Relaxed structures: MoGeSi

In MoGeSi, every Mo atom was replaced by Ti, Ta or W. Each began in the structure of MoGeSi, and the atoms and the lattice relaxed within its symmetry.

MoGeSi (Fdd2), relaxed in GAM (VASP):
{"group": "Fdd2", "cell": {"a": 4.632, "b": 8.871, "c": 7.895}, "sites": [["Ge", "8a", 0, 0, 0.0864], ["Mo", "8a", 0, 0, 0.7472], ["Si", "8a", 0, 0, 0.4164]]}

MoGeSi (Fdd2), relaxed in r2SCAN+rVV10 (our DFT code):
{"group": "Fdd2", "cell": {"a": 4.68, "b": 8.77, "c": 8.248}, "sites": [["Ge", "8a", 0, 0, 0.088], ["Mo", "8a", 0, 0, 0.7465], ["Si", "8a", 0, 0, 0.4155]]}

MoGeSi (Fdd2), relaxed in HSE03 (our DFT code):
{"group": "Fdd2", "cell": {"a": 4.68, "b": 8.708, "c": 8.299}, "sites": [["Ge", "8a", 0, 0, 0.0882], ["Mo", "8a", 0, 0, 0.7458], ["Si", "8a", 0, 0, 0.416]]}

MoGeSi (Fdd2), relaxed in HSE06 (our DFT code):
{"group": "Fdd2", "cell": {"a": 4.678, "b": 8.676, "c": 8.316}, "sites": [["Ge", "8a", 0, 0, 0.0884], ["Mo", "8a", 0, 0, 0.7452], ["Si", "8a", 0, 0, 0.4163]]}

TiGeSi (Fdd2), relaxed in GAM (VASP):
{"group": "Fdd2", "cell": {"a": 4.757, "b": 8.599, "c": 8.059}, "sites": [["Ge", "8a", 0, 0, 0.0863], ["Si", "8a", 0, 0, 0.4158], ["Ti", "8a", 0, 0, 0.7479]]}

TiGeSi (Fdd2), relaxed in r2SCAN+rVV10 (our DFT code):
{"group": "Fdd2", "cell": {"a": 4.894, "b": 8.621, "c": 8.406}, "sites": [["Ge", "8a", 0, 0, 0.0853], ["Si", "8a", 0, 0, 0.416], ["Ti", "8a", 0, 0, 0.7487]]}

TiGeSi (Fdd2), relaxed in HSE06 (our DFT code):
{"group": "Fdd2", "cell": {"a": 4.906, "b": 8.58, "c": 8.412}, "sites": [["Ge", "8a", 0, 0, 0.0836], ["Si", "8a", 0, 0, 0.418], ["Ti", "8a", 0, 0, 0.7485]]}

TaGeSi (Fdd2), relaxed in GAM (VASP) (doubtful: it relaxed to a cell whose proportions differ from the given one's by over 8%):
{"group": "Fdd2", "cell": {"a": 4.778, "b": 8.898, "c": 8.134}, "sites": [["Ge", "8a", 0, 0, 0.0916], ["Si", "8a", 0, 0, 0.4103], ["Ta", "8a", 0, 0, 0.7481]]}

TaGeSi (Fdd2), relaxed in r2SCAN+rVV10 (our DFT code):
{"group": "Fdd2", "cell": {"a": 4.855, "b": 8.681, "c": 8.699}, "sites": [["Ge", "8a", 0, 0, 0.9008], ["Si", "8a", 0, 0, 0.5981], ["Ta", "8a", 0, 0, 0.2511]]}

TaGeSi (Fdd2), relaxed in HSE03 (our DFT code):
{"group": "Fdd2", "cell": {"a": 4.863, "b": 8.67, "c": 8.768}, "sites": [["Ge", "8a", 0, 0, 0.9005], ["Si", "8a", 0, 0, 0.5984], ["Ta", "8a", 0, 0, 0.2511]]}

TaGeSi (Fdd2), relaxed in HSE06 (our DFT code):
{"group": "Fdd2", "cell": {"a": 4.856, "b": 8.656, "c": 8.781}, "sites": [["Ge", "8a", 0, 0, 0.9001], ["Si", "8a", 0, 0, 0.5988], ["Ta", "8a", 0, 0, 0.2511]]}

WGeSi (Fdd2), relaxed in GAM (VASP):
{"group": "Fdd2", "cell": {"a": 4.625, "b": 8.985, "c": 7.863}, "sites": [["Ge", "8a", 0, 0, 0.0869], ["Si", "8a", 0, 0, 0.4156], ["W", "8a", 0, 0, 0.7475]]}

WGeSi (Fdd2), relaxed in r2SCAN+rVV10 (our DFT code):
{"group": "Fdd2", "cell": {"a": 4.646, "b": 9.067, "c": 8.043}, "sites": [["Ge", "8a", 0, 0, 0.0866], ["Si", "8a", 0, 0, 0.4158], ["W", "8a", 0, 0, 0.7476]]}

WGeSi (Fdd2), relaxed in HSE06 (our DFT code):
{"group": "Fdd2", "cell": {"a": 4.634, "b": 9.159, "c": 7.98}, "sites": [["Ge", "8a", 0, 0, 0.0855], ["Si", "8a", 0, 0, 0.4172], ["W", "8a", 0, 0, 0.7473]]}

TaGeSi (Fdd2), held on the lattice of MoGeSi, relaxed in r2SCAN (our DFT code):
{"group": "Fdd2", "cell": {"a": 4.691, "b": 8.766, "c": 8.294}, "sites": [["Ge", "8a", 0, 0, 0.0946], ["Si", "8a", 0, 0, 0.4062], ["Ta", "8a", 0, 0, 0.7492]]}

TaGeSi (Fdd2), held on the lattice of MoGeSi, relaxed in PBEsol (our DFT code):
{"group": "Fdd2", "cell": {"a": 4.676, "b": 8.817, "c": 8.174}, "sites": [["Ge", "8a", 0, 0, 0.0924], ["Si", "8a", 0, 0, 0.4084], ["Ta", "8a", 0, 0, 0.7493]]}

TaGeSi (Fdd2), held on the lattice of MoGeSi, relaxed in GAM (VASP):
{"group": "Fdd2", "cell": {"a": 4.632, "b": 8.871, "c": 7.895}, "sites": [["Ge", "8a", 0, 0, 0.0905], ["Si", "8a", 0, 0, 0.4109], ["Ta", "8a", 0, 0, 0.7486]]}

TaGeSi (Fdd2), held on the lattice of MoGeSi, relaxed in r2SCAN+rVV10 (our DFT code):
{"group": "Fdd2", "cell": {"a": 4.68, "b": 8.768, "c": 8.251}, "sites": [["Ge", "8a", 0, 0, 0.0941], ["Si", "8a", 0, 0, 0.4066], ["Ta", "8a", 0, 0, 0.7493]]}

TaGeSi (Fdd2), held on the lattice of MoGeSi, relaxed in HSE06 (our DFT code):
{"group": "Fdd2", "cell": {"a": 4.678, "b": 8.675, "c": 8.319}, "sites": [["Ge", "8a", 0, 0, 0.0952], ["Si", "8a", 0, 0, 0.4056], ["Ta", "8a", 0, 0, 0.7492]]}
